Crystal record: Hf3PtS7Te (R3m)

Hf3PtS7Te was derived from Sn3PtS7Te (R3m; itself made from SnS2 by substitution) by replacing Sn by Hf.

Structure relaxed by r2SCAN in our DFT code. Also run on that structure: G0W0@r2SCAN (VASP). Relaxed separately: PBEsol (our DFT code).

Computing times, on virtual CPUs of a shared AMD EPYC server
Method | k-points | One run
r2SCAN (our DFT code) | 4×4×4 | 72 s on 1 CPU
PBEsol (our DFT code) | 4×4×4 | 44 s on 1 CPU
r2SCAN+rVV10 (our DFT code) | 4×4×4 | 42 s on 1 CPU
MS-PBEl (VASP) | 4×4×4 | not given
HSE06 (our DFT code) | 2×2×2 | 82 s on 1 CPU
Hartree-Fock (VASP) | 2×2×2 | not given
G0W0@r2SCAN (VASP) | 2×2×2 | not given
evGW0@r2SCAN (VASP) | 2×2×2 | not given
One run is the wall time to compute the 12-atom cell from scratch, at fixed geometry with those k-points, plus any analysis of its bands, orbitals and charges, which differs between methods. Semilocal runs correct the energies, forces and stresses of HSE06 (our DFT code) and Hartree-Fock (VASP) for a coarse k-mesh, and a single run's time leaves them out.

The G0W0@r2SCAN gap is rough, as its basis and k-mesh aren't fully converged. Spin-orbit coupling is left out of the properties listed below, though the crystal holds Pt and Te. The formation energy's elemental references include the S8 molecule.

Trigonal, R3m (No. 160, hexagonal axes), with a = 7.498 Å, c = 17.293 Å
S 9b (0.0071, 0.5035, 0.1270), 3a (0, 0, 0.6229), 9b (0.2859, 0.1429, 0.2965)
Hf 9b (0.1723, 0.3446, 0.2071)
Te 3a (0, 0, 0.1022)
Pt 3a (0, 0, 0.3832)

At 0 K, r2SCAN finds no imaginary vibration at the zone centre.

Property | Method and value
Band gap (eV) | r2SCAN gives 0.46, G0W0@r2SCAN gives 1.19, PBEsol gives 0.23
Formation energy (eV/atom) | r2SCAN gives −1.290, PBEsol gives −1.128
Volume per atom (Å³) | r2SCAN gives 23.39, PBEsol gives 22.20
Bulk modulus (GPa) | PBEsol gives 45
Harmonic-mean electron mass (m_e) | r2SCAN gives 0.496
Harmonic-mean hole mass (m_e) | r2SCAN gives 0.99

In r2SCAN the gap is indirect; the valence edge is mainly Te p and S p; the conduction edge is mainly S p and Pt d. The self-consistent evGW0@r2SCAN in the program VASP gives a band gap of 1.28 eV. Hartree-Fock typically makes a semiconductor's gap 5.9 eV too wide. Hartree-Fock in the program VASP disagrees on the band gap, giving 6.52 eV.